Relaxed structures: Hf3O

In Hf3O, one O atom in 8 was replaced by F or Se. All runs used one cell of 32 atoms, in which the atoms and the lattice relaxed.

Hf3O (R-3c), relaxed in PBE:
{"group": "R-3c", "cell": {"a": 5.598, "c": 15.395}, "sites": [["Hf", "18e", 0, 0.3371, 0.25], ["O", "6b", 0, 0, 0]]}

F substituting for O in Hf3O (R-3c), 1 in 8, relaxed in PBE:
{"group": "R-3", "cell": {"a": 11.231, "c": 15.406}, "sites": [["F", "3b", 0, 0, 0.5], ["Hf", "18f", 0.0003, 0.8319, 0.75], ["Hf", "18f", 0.001, 0.665, 0.9156], ["Hf", "18f", 0.0015, 0.1736, 0.5856], ["Hf", "18f", 0.0041, 0.1679, 0.9172], ["O", "3a", 0, 0, 0], ["O", "9d", 0, 0.5, 0.5], ["O", "9e", 0, 0.5, 0]]}

Se substituting for O in Hf3O (R-3c), 1 in 8, relaxed in PBE:
{"group": "R-3", "cell": {"a": 11.292, "c": 15.683}, "sites": [["Hf", "18f", 0.0008, 0.3371, 0.0859], ["Hf", "18f", 0.0013, 0.8322, 0.7502], ["Hf", "18f", 0.0064, 0.1828, 0.5945], ["Hf", "18f", 0.0077, 0.1697, 0.9184], ["O", "3a", 0, 0, 0], ["O", "9d", 0, 0.5, 0.5], ["O", "9e", 0, 0.5, 0], ["Se", "3b", 0, 0, 0.5]]}
